Relaxed structures: Ga2Al3AsSb4

In Ga2Al3AsSb4, every Ga atom was replaced by B or In. Each began in the structure of Ga2Al3AsSb4, and the atoms and the lattice relaxed within its symmetry.

Ga2Al3AsSb4 (Cm), relaxed in r2SCAN (VASP):
{"group": "Cm", "cell": {"a": 22.305, "b": 4.299, "c": 6.055, "beta": 105.73}, "sites": [["Al", "2a", 0.0075, 0, 0.0155], ["Al", "2a", 0.1927, 0, 0.2001], ["Al", "2a", 0.3004, 0.5, 0.8059], ["As", "2a", 0.1001, 0, 0.3503], ["Ga", "2a", 0.0995, 0.5, 0.5754], ["Ga", "2a", 0.3999, 0, 0.4055], ["Sb", "2a", 0.0027, 0.5, 0.7514], ["Sb", "2a", 0.1966, 0.5, 0.9449], ["Sb", "2a", 0.2974, 0, 0.5463], ["Sb", "2a", 0.4032, 0.5, 0.1548]]}

B2Al3AsSb4 (Cm), relaxed in PBEsol (VASP):
{"group": "Cm", "cell": {"a": 20.947, "b": 3.976, "c": 5.795, "beta": 105.89}, "sites": [["Al", "2a", 0.2003, 0, 0.1902], ["Al", "2a", 0.3074, 0.5, 0.7934], ["Al", "2a", 0.4915, 0.5, 0.9821], ["As", "2a", 0.4001, 0.5, 0.6082], ["B", "2a", 0.0941, 0.5, 0.5897], ["B", "2a", 0.4061, 0, 0.4275], ["Sb", "2a", 0.0967, 0, 0.8085], ["Sb", "2a", 0.1889, 0.5, 0.4694], ["Sb", "2a", 0.317, 0, 0.0963], ["Sb", "2a", 0.4978, 0, 0.2848]]}

In2Al3AsSb4 (Cm), relaxed in PBEsol (VASP):
{"group": "Cm", "cell": {"a": 22.757, "b": 4.403, "c": 6.201, "beta": 105.73}, "sites": [["Al", "2a", 0.2, 0, 0.2067], ["Al", "2a", 0.3067, 0.5, 0.8134], ["Al", "2a", 0.4927, 0.5, 0.9972], ["As", "2a", 0.3998, 0.5, 0.1305], ["In", "2a", 0.1032, 0.5, 0.61], ["In", "2a", 0.3977, 0, 0.3722], ["Sb", "2a", 0.0965, 0, 0.3284], ["Sb", "2a", 0.2085, 0.5, 0.9726], ["Sb", "2a", 0.2979, 0, 0.5605], ["Sb", "2a", 0.497, 0, 0.7584]]}

In2Al3AsSb4 (Cm), held on the lattice of Ga2Al3AsSb4, relaxed in r2SCAN (VASP):
{"group": "Cm", "cell": {"a": 22.305, "b": 4.299, "c": 6.055, "beta": 105.73}, "sites": [["Al", "2a", 0.0076, 0, 0.0118], ["Al", "2a", 0.1929, 0, 0.1994], ["Al", "2a", 0.3005, 0.5, 0.8079], ["As", "2a", 0.1, 0, 0.3297], ["In", "2a", 0.1028, 0.5, 0.5768], ["In", "2a", 0.3962, 0, 0.405], ["Sb", "2a", 0.003, 0.5, 0.7639], ["Sb", "2a", 0.2027, 0.5, 0.9658], ["Sb", "2a", 0.2905, 0, 0.5556], ["Sb", "2a", 0.404, 0.5, 0.1341]]}

In2Al3AsSb4 (Cm), held on the lattice of Ga2Al3AsSb4, relaxed in PBEsol (VASP):
{"group": "Cm", "cell": {"a": 22.251, "b": 4.289, "c": 6.039, "beta": 105.72}, "sites": [["Al", "2a", 0.199, 0, 0.1919], ["Al", "2a", 0.3074, 0.5, 0.8017], ["Al", "2a", 0.4924, 0.5, 0.9888], ["As", "2a", 0.4001, 0.5, 0.6685], ["In", "2a", 0.1042, 0.5, 0.5951], ["In", "2a", 0.3971, 0, 0.4225], ["Sb", "2a", 0.0957, 0, 0.8644], ["Sb", "2a", 0.2098, 0.5, 0.445], ["Sb", "2a", 0.2972, 0, 0.0348], ["Sb", "2a", 0.4971, 0, 0.2374]]}
